Relaxed structures: VInB2O6

In VInB2O6, one V atom in 4 was replaced by Ti, Sn or Pb. All runs used one cell of 40 atoms, in which the atoms and the lattice relaxed.

Ti substituting for V in VInB2O6 (R-3), 1 in 4, spin-polarized, relaxed in PBE (VASP):
{"group": "R-3", "cell": {"a": 9.567, "c": 15.264}, "sites": [["B", "6c", 0, 0, 0.2468], ["B", "18f", 0.001, 0.4992, 0.7542], ["In", "3a", 0, 0, 0], ["In", "9e", 0, 0.5, 0], ["O", "18f", 0.0087, 0.3588, 0.7527], ["O", "18f", 0.009, 0.8596, 0.7522], ["O", "18f", 0.0182, 0.8244, 0.0864], ["O", "18f", 0.0279, 0.1829, 0.5782], ["Ti", "3b", 0, 0, 0.5], ["V", "9d", 0, 0.5, 0.5]]}

Sn substituting for V in VInB2O6 (R-3), 1 in 4, spin-polarized, relaxed in PBE (VASP):
{"group": "R-3", "cell": {"a": 9.617, "c": 15.381}, "sites": [["B", "6c", 0, 0, 0.247], ["B", "18f", 0.0044, 0.5003, 0.7535], ["In", "3a", 0, 0, 0], ["In", "9e", 0, 0.5, 0], ["O", "18f", 0.0075, 0.3586, 0.7526], ["O", "18f", 0.0077, 0.8594, 0.7519], ["O", "18f", 0.0184, 0.826, 0.0858], ["O", "18f", 0.0278, 0.1877, 0.5797], ["Sn", "3b", 0, 0, 0.5], ["V", "9d", 0, 0.5, 0.5]]}

Pb substituting for V in VInB2O6 (R-3), 1 in 4, spin-polarized, relaxed in PBE (VASP):
{"group": "R-3", "cell": {"a": 9.622, "c": 15.894}, "sites": [["B", "6c", 0, 0, 0.2374], ["B", "18f", 0.0111, 0.5086, 0.7479], ["In", "3a", 0, 0, 0], ["In", "9e", 0, 0.5, 0], ["O", "18f", 0.0083, 0.8252, 0.0865], ["O", "18f", 0.0086, 0.3639, 0.7603], ["O", "18f", 0.0116, 0.8611, 0.7614], ["O", "18f", 0.0357, 0.2015, 0.6044], ["Pb", "3b", 0, 0, 0.5], ["V", "9d", 0, 0.5, 0.5]]}
